Relaxed structures: Co3Cu4Al5

In Co3Cu4Al5, every Co atom was replaced by Ni, Ag or Pt. Each began in the structure of Co3Cu4Al5, and the atoms and the lattice relaxed within its symmetry.

Pt3Cu4Al5 (Cmm2), held on the lattice of Co3Cu4Al5, relaxed in PBEsol (VASP):
{"group": "Cmm2", "cell": {"a": 4.589, "b": 8.242, "c": 8.11}, "sites": [["Al", "2a", 0, 0, 0.4255], ["Al", "2b", 0, 0.5, 0.6081], ["Al", "2b", 0, 0.5, 0.9232], ["Al", "4e", 0, 0.3409, 0.2388], ["Cu", "4c", 0.25, 0.25, 0.4821], ["Cu", "4c", 0.25, 0.25, 0.9968], ["Pt", "2a", 0, 0, 0.1277], ["Pt", "4e", 0, 0.1544, 0.7401]]}
